Relaxed structures: Cd3Hg2S4Te

One point defect at a time was put into Cd3Hg2S4Te: Hg vacancy (next to 4 S); Te-on-Hg antisite (next to 4 S); Li interstitial. The perfect cell has 30 atoms. Its lattice was held, and the atoms relaxed.

Cd3Hg2S4Te (Imm2), relaxed in r2SCAN:
{"group": "Imm2", "cell": {"a": 4.288, "b": 4.291, "c": 29.771}, "sites": [["Cd", "2a", 0, 0, 0.0005], ["Cd", "2a", 0, 0, 0.5942], ["Cd", "2a", 0, 0, 0.8103], ["Hg", "2a", 0, 0, 0.1899], ["Hg", "2a", 0, 0, 0.4059], ["S", "2b", 0, 0.5, 0.0472], ["S", "2b", 0, 0.5, 0.4537], ["S", "2b", 0, 0.5, 0.6409], ["S", "2b", 0, 0.5, 0.8574], ["Te", "2b", 0, 0.5, 0.2501]]}

Cd3Hg2S4Te (Imm2), relaxed in r2SCAN+D3(BJ):
{"group": "Imm2", "cell": {"a": 4.268, "b": 4.273, "c": 29.554}, "sites": [["Cd", "2b", 0, 0.5, 0.0005], ["Cd", "2b", 0, 0.5, 0.5942], ["Cd", "2b", 0, 0.5, 0.8104], ["Hg", "2b", 0, 0.5, 0.1898], ["Hg", "2b", 0, 0.5, 0.4059], ["S", "2a", 0, 0, 0.0472], ["S", "2a", 0, 0, 0.4537], ["S", "2a", 0, 0, 0.6408], ["S", "2a", 0, 0, 0.8574], ["Te", "2a", 0, 0, 0.2501]]}

A neutral Hg vacancy (next to 4 S) in Cd3Hg2S4Te (Imm2), 30-atom cell, relaxed in r2SCAN:
29
Lattice="4.2882 4.2915 0 4.2882 -8.5829 0 -2.1441 -2.1457 -14.8854" pbc="T T T"
Cd 2.077 -6.437 -14.795
Cd -2.077 -2.146 -14.795
Cd 2.144 -2.146 -14.73
S 4.288 -6.437 -13.481
S 0.001 -2.254 -13.404
S 4.287 -2.038 -13.404
Hg 4.199 -4.198 -12.192
Hg 0.089 -0.094 -12.192
S 2.144 -8.583 -10.683
S 2.132 -4.301 -10.689
S 2.156 0.01 -10.689
Cd 2.144 -2.146 -9.45
Cd 2.157 -6.415 -9.398
Cd 2.131 2.123 -9.398
Te 4.288 -6.437 -7.466
Te 0.005 -2.143 -7.49
Te 4.283 -2.148 -7.49
Hg 4.284 -4.28 -5.627
Hg 0.005 -0.012 -5.627
Hg 4.288 0 -5.645
S 2.141 -4.291 -4.196
S 6.432 -4.291 -4.199
S 2.148 0 -4.196
Cd 2.144 -2.146 -2.724
Cd 6.426 -2.148 -2.731
Cd 2.15 2.148 -2.731
S 4.288 -6.437 -1.374
S 4.29 -2.139 -1.367
S 4.287 2.139 -1.367

A neutral Hg vacancy (next to 4 S) in Cd3Hg2S4Te (Imm2), 30-atom cell, relaxed in PBEsol:
29
Lattice="4.2442 4.2441 0 4.2442 -8.4883 0 -2.1221 -2.1221 -14.7943" pbc="T T T"
Cd 2.049 -6.368 -14.702
Cd -2.049 -2.121 -14.702
Cd 2.122 -2.122 -14.633
S 4.244 -6.366 -13.398
S 0.002 -2.24 -13.304
S 4.242 -2.004 -13.304
Hg 4.167 -4.159 -12.095
Hg 0.077 -0.085 -12.095
S 2.122 -8.488 -10.613
S 2.083 -4.251 -10.648
S 2.161 0.007 -10.648
Cd 2.122 -2.122 -9.391
Cd 2.133 -6.33 -9.333
Cd 2.111 2.086 -9.333
Te 0.01 -2.117 -7.453
Te 4.234 -2.128 -7.453
Te 4.244 -6.366 -7.43
Hg 4.239 -4.235 -5.596
Hg 0.005 -0.009 -5.596
Hg 4.244 0 -5.619
S 2.117 -4.244 -4.177
S 6.366 -4.244 -4.18
S 2.127 0 -4.177
Cd 2.122 -2.122 -2.711
Cd 6.358 -2.124 -2.717
Cd 2.13 2.124 -2.717
S 4.244 -6.366 -1.365
S 4.244 -2.114 -1.354
S 4.244 2.114 -1.354

A neutral Hg vacancy (next to 4 S) in Cd3Hg2S4Te (Imm2), 30-atom cell, relaxed in r2SCAN+D3(BJ):
29
Lattice="4.2682 4.273 0 4.2682 -8.546 0 -2.1341 -2.1365 -14.777" pbc="T T T"
Cd 2.055 -6.403 -14.67
Cd -2.055 -2.143 -14.67
Cd 2.134 -2.136 -14.597
S 4.268 -6.409 -13.376
S 0.003 -2.283 -13.266
S 4.265 -1.99 -13.266
Hg 4.177 -4.174 -12.104
Hg 0.092 -0.099 -12.104
S 2.073 -4.282 -10.655
S 2.195 0.009 -10.655
S 2.134 -8.546 -10.611
Cd 2.134 -2.136 -9.413
Cd 2.139 -6.372 -9.346
Cd 2.129 2.099 -9.346
Te 4.268 -6.409 -7.431
Te 0.014 -2.131 -7.449
Te 4.254 -2.142 -7.449
Hg 4.263 -4.264 -5.592
Hg 0.005 -0.009 -5.592
Hg 4.268 0 -5.612
S 2.131 -4.274 -4.163
S 6.402 -4.273 -4.167
S 2.138 0.001 -4.163
Cd 2.134 -2.136 -2.699
Cd 6.398 -2.14 -2.703
Cd 2.138 2.14 -2.703
S 4.268 -6.409 -1.344
S 4.271 -2.125 -1.343
S 4.266 2.125 -1.343

A neutral Te-on-Hg antisite (next to 4 S) in Cd3Hg2S4Te (Imm2), 30-atom cell, spin-polarized, relaxed in r2SCAN:
30
Lattice="4.2882 4.2915 0 4.2882 -8.5829 0 -2.1441 -2.1457 -14.8854" pbc="T T T"
S 4.284 -2.502 -13.577
S 0.004 -1.789 -13.577
S 4.288 -6.437 -13.497
Te 0 -4.291 -12.854
Hg 4.309 -8.404 -11.833
Hg 4.267 -4.47 -11.833
S 2.112 -4.312 -10.585
S 2.176 0.021 -10.585
S 2.144 -8.583 -10.521
Cd 2.144 -2.146 -9.255
Cd 2.101 -6.404 -9.149
Cd 2.187 2.112 -9.149
Te 4.288 -6.437 -7.414
Te 4.243 -2.172 -7.397
Te 0.045 -2.119 -7.397
Hg 4.288 0 -5.673
Hg 4.288 -8.557 -5.609
Hg 4.288 -4.317 -5.609
S 2.125 -4.297 -4.188
S 6.432 -4.291 -4.174
S 2.163 0.006 -4.188
Cd 2.144 -2.146 -2.835
Cd 6.397 -2.14 -2.807
Cd 2.18 2.14 -2.807
S 4.288 -6.437 -1.48
S 4.258 -2.181 -1.403
S 4.318 2.181 -1.403
Cd 4.288 0 -0.085
Cd 4.257 -8.525 -0.033
Cd 4.32 -4.349 -0.033

A neutral Te-on-Hg antisite (next to 4 S) in Cd3Hg2S4Te (Imm2), 30-atom cell, spin-polarized, relaxed in PBEsol:
30
Lattice="4.2442 4.2441 0 4.2442 -8.4883 0 -2.1221 -2.1221 -14.7943" pbc="T T T"
S 4.243 -2.491 -13.494
S 0.001 -1.753 -13.494
S 4.244 -6.366 -13.404
Te 0 -4.244 -12.778
Hg 4.258 -8.318 -11.757
Hg 4.23 -4.414 -11.757
S 2.07 -4.265 -10.542
S 2.175 0.021 -10.542
S 2.122 -8.488 -10.441
Cd 2.122 -2.122 -9.213
Cd 2.079 -6.321 -9.092
Cd 2.166 2.077 -9.092
Te 4.244 -6.366 -7.373
Te 0.052 -2.094 -7.358
Te 4.192 -2.15 -7.358
Hg 4.24 -8.464 -5.573
Hg 4.249 -4.268 -5.573
Hg 4.244 0 -5.635
S 2.105 -4.25 -4.171
S 6.366 -4.244 -4.15
S 2.139 0.006 -4.171
Cd 2.122 -2.122 -2.815
Cd 6.333 -2.113 -2.785
Cd 2.156 2.113 -2.785
S 4.244 -6.366 -1.464
S 4.214 -2.153 -1.393
S 4.274 2.153 -1.393
Cd 4.244 0 -0.067
Cd 4.277 -4.294 -0.026
Cd 8.456 -4.194 -0.026

A neutral Te-on-Hg antisite (next to 4 S) in Cd3Hg2S4Te (Imm2), 30-atom cell, spin-polarized, relaxed in r2SCAN+D3(BJ):
30
Lattice="4.2682 4.273 0 4.2682 -8.546 0 -2.1341 -2.1365 -14.777" pbc="T T T"
S 4.262 -2.509 -13.47
S 0.006 -1.764 -13.47
S 4.268 -6.409 -13.394
Te 0 -4.273 -12.791
Hg 4.296 -8.362 -11.728
Hg 4.24 -4.457 -11.728
S 2.068 -4.296 -10.529
S 2.201 0.023 -10.529
S 2.134 -8.546 -10.439
Cd 2.134 -2.136 -9.209
Cd 2.08 -6.37 -9.084
Cd 2.189 2.097 -9.084
Te 4.268 -6.409 -7.372
Te 4.213 -2.174 -7.344
Te 0.055 -2.099 -7.344
Hg 4.267 -8.509 -5.559
Hg 4.269 -4.31 -5.559
Hg 4.268 0 -5.645
S 2.111 -4.282 -4.159
S 2.158 0.009 -4.159
S 6.402 -4.273 -4.138
Cd 2.134 -2.136 -2.82
Cd 6.36 -2.129 -2.778
Cd 2.177 2.129 -2.778
S 4.268 -6.409 -1.473
S 4.232 -2.175 -1.387
S 4.304 2.175 -1.387
Cd 4.268 0 -0.078
Cd 4.239 -8.483 -0.025
Cd 4.297 -4.336 -0.025

A neutral Li interstitial in Cd3Hg2S4Te (Imm2), 30-atom cell, relaxed in r2SCAN:
31
Lattice="4.2882 4.2915 0 4.2882 -8.5829 0 -2.1441 -2.1457 -14.8854" pbc="T T T"
S 4.286 -6.458 -13.554
S 4.29 -2.125 -13.554
S 0 -2.146 -13.521
Hg 4.288 -4.291 -12.195
Hg -0.009 -4.292 -12.104
Hg 0.009 0.001 -12.104
S 2.124 -8.542 -10.699
S 2.164 -4.332 -10.699
S 2.144 0 -10.638
Cd 6.442 -6.366 -9.353
Cd 2.135 -2.217 -9.353
Cd 2.144 -6.437 -9.27
Te 4.314 -6.557 -7.475
Te 0 -2.146 -7.458
Te 4.262 -2.026 -7.475
Li 2.144 0 -6.879
Hg 4.288 -4.291 -5.871
Hg 3.979 -8.642 -5.452
Hg 4.597 0.059 -5.452
S 2.144 0 -4.352
S 2.372 -4.296 -4.096
S 6.205 -4.287 -4.096
Cd 2.178 -2.072 -2.834
Cd 2.11 2.072 -2.834
Cd 6.432 -2.146 -2.713
S 4.288 2.146 -1.491
S 4.305 -6.479 -1.384
S 4.272 -2.104 -1.384
Cd 4.288 -4.291 -0.057
Cd 4.282 0.051 -0.025
Cd 4.294 4.24 -0.025

A neutral Li interstitial in Cd3Hg2S4Te (Imm2), 30-atom cell, relaxed in PBEsol:
31
Lattice="4.2442 4.2441 0 4.2442 -8.4883 0 -2.1221 -2.1221 -14.7943" pbc="T T T"
S 4.243 -6.382 -13.46
S 4.245 -2.107 -13.46
S 0 -2.122 -13.435
Hg 4.244 -4.244 -12.097
Hg -0.012 -4.245 -12.029
Hg 0.012 0.001 -12.029
S 2.108 -8.452 -10.625
S 2.136 -4.28 -10.625
S 2.122 0 -10.565
Cd 6.376 -6.299 -9.283
Cd 2.112 -2.189 -9.283
Cd 2.122 -6.366 -9.212
Te 4.265 -6.454 -7.426
Te 0 -2.122 -7.405
Te 4.223 -2.034 -7.426
Li 2.122 0 -6.923
Hg 4.244 -4.244 -5.763
Hg 3.975 -8.519 -5.459
Hg 4.513 0.031 -5.459
S 2.122 0 -4.327
S 2.299 -4.247 -4.085
S 6.189 -4.241 -4.085
Cd 2.144 -2.049 -2.814
Cd 2.101 2.049 -2.814
Cd 6.366 -2.122 -2.698
S 4.244 2.122 -1.469
S 4.264 -6.398 -1.385
S 4.224 -2.09 -1.385
Cd 4.244 -4.244 -0.046
Cd 4.24 0.04 -0.023
Cd 4.249 4.204 -0.023

A neutral Li interstitial in Cd3Hg2S4Te (Imm2), 30-atom cell, relaxed in r2SCAN+D3(BJ):
31
Lattice="4.2682 4.273 0 4.2682 -8.546 0 -2.1341 -2.1365 -14.777" pbc="T T T"
S 4.264 -6.445 -13.458
S 4.273 -2.101 -13.458
S 0 -2.136 -13.414
Hg 4.268 -4.273 -12.146
Hg -0.008 -4.269 -11.995
Hg 0.008 -0.004 -11.995
S 2.099 -8.505 -10.632
S 2.169 -4.314 -10.632
S 2.134 0 -10.554
Cd 6.402 -6.329 -9.275
Cd 2.134 -2.217 -9.275
Cd 2.134 -6.409 -9.21
Te 4.285 -6.575 -7.42
Te 0 -2.136 -7.405
Te 4.251 -1.971 -7.42
Li 2.134 0 -6.827
Hg 4.268 -4.273 -5.916
Hg 3.954 -8.651 -5.347
Hg 4.582 0.105 -5.347
S 2.134 0 -4.322
S 2.42 -4.278 -4.071
S 6.117 -4.268 -4.071
Cd 2.184 -2.069 -2.816
Cd 2.085 2.069 -2.816
Cd 6.402 -2.137 -2.71
S 4.268 2.136 -1.498
S 4.276 -6.463 -1.366
S 4.26 -2.083 -1.366
Cd 4.268 -4.273 -0.071
Cd 4.258 0.066 -0.022
Cd 4.278 4.207 -0.022
